Computed properties of La2Ir3GaSi4 (P-4m2)

The starting structure is a calculated one from the Alexandria database (agm004521344).

How was it computed?
VASP relaxed the cell in r2SCAN, with PBE PAW potentials (Si, Ga_d, La, Ir), a 450 eV cutoff, Gaussian smearing of 0.1 eV. That geometry also served for the hybrid HSE06 (VASP). A copy was also relaxed with PBEsol (VASP) and the machine-learned potential PET-MAD-S 1.6.

Computing times, on virtual CPUs of a shared Intel Xeon server
Method | k-points | One run
r2SCAN (VASP) | 7×7×3 | 5.1 min on 2 CPUs
PBEsol (VASP) | 7×7×3 | 2.3 min on 1 CPU
SCAN (VASP) | 7×7×3 | 5.7 min on 1 CPU
v2-sregTM (VASP) | 7×7×3 | 2.9 min on 1 CPU
HSE06 (VASP) | 8×8×4 | 22 min on 16 CPUs
PET-MAD-S 1.6 | n/a | under 1 s on 1 CPU
One run is the wall time to compute the 10-atom cell from scratch, at fixed geometry with those k-points, plus any analysis of its bands, orbitals and charges, which differs between methods. HSE06 (VASP) takes its exact exchange from every second k-point along each axis.

HSE06 tends to make a metal's bands too wide and its moments too large, so a GGA is often nearer to measurement. The density of states is a broadened average over interpolated bands, and can be 20% or more from the value at the Fermi level itself. The k-mesh alone can make changes of about 3% in the density of states, so its trend here is hardly resolved.

Where are the atoms?
Tetragonal, P-4m2 (No. 115), with a = 4.238 Å, c = 10.021 Å
Si 1c (1/2, 1/2, 1/2), 1d (0, 0, 1/2), 2g (1/2, 0, 0.1399)
Ga 1b (1/2, 1/2, 0)
La 2g (0, 1/2, 0.2546)
Ir 1a (0, 0, 0), 2g (1/2, 0, 0.3797)

What does the calculation predict?
Formation energy (eV/atom): r2SCAN gives −0.942, PBEsol gives −0.907, PET-MAD-S 1.6 gives −0.936
Volume per atom (Å³): r2SCAN gives 18.00, PBEsol gives 17.65, PET-MAD-S 1.6 gives 17.93
Density of states at E_F (states/eV per atom): r2SCAN gives 0.58, HSE06 gives 0.40, PBEsol gives 0.64

It has no band gap in r2SCAN. It has none in HSE06 either.

What is known of its stability?
At 0 K, PET-MAD-S 1.6 finds it unstable, with imaginary vibration at the zone centre (down to 44i cm⁻¹).